Hf4TiC5 (R-3m)

Hf4TiC5 was modelled from Hf4TaC5 (R-3m; itself made from HfC by substitution) by replacing Ta by Ti.

We optimised the atoms and lattice with plane-wave PBEsol in Quantum ESPRESSO, keeping the symmetry. For comparison we relaxed it with the machine-learned potential SevenNet-l3i5 and PBE (VASP).

Computing times, on virtual CPUs of a shared server
Method | k-points | One run
PBEsol (Quantum ESPRESSO) | 11×11×11 | 3.3 min on 16 CPUs
PBE (VASP) | 11×11×11 | not given
SCAN (VASP) | 11×11×11 | not given
SevenNet-l3i5 | n/a | under 1 s on 1 CPU
One run is the wall time to compute the 10-atom cell from scratch, at fixed geometry with those k-points, plus any analysis of its bands, orbitals and charges, which differs between methods.

The density of states is a broadened average over interpolated bands, and can be 20% or more from the value at the Fermi level itself. The formation energy's elemental references include diamond-cubic C.

Property | PBEsol | SevenNet-l3i5 | PBE
Formation energy (eV/atom) | −0.973 | −0.963 | −0.963
Volume per atom (Å³) | 11.80 | 12.10 | 12.09
Bulk modulus (GPa) | n/a | 242 | n/a
Density of states at E_F (states/eV per atom) | 0.15 | n/a | 0.15

It has no band gap in PBEsol, and the states at the Fermi level are mainly C p and Hf d.

At 0 K, SevenNet-l3i5 finds no imaginary vibration in a supercell of 40 atoms.

The crystal is trigonal (R-3m). Its primitive cell in extended XYZ format, in Å:
10
Lattice="-3.2236 0 0 -1.6118 0 2.7917 0 13.1136 -1.8612" pbc="T T T"
C 0 0 0
C -3.224 2.677 1.861
C -1.612 5.349 0.931
C -3.224 7.764 0
C -1.612 10.436 -0.931
Hf -3.224 11.774 0
Hf -1.612 1.339 0.931
Hf -3.224 4.018 0
Hf -1.612 9.096 0.931
Ti -1.612 6.557 -0.931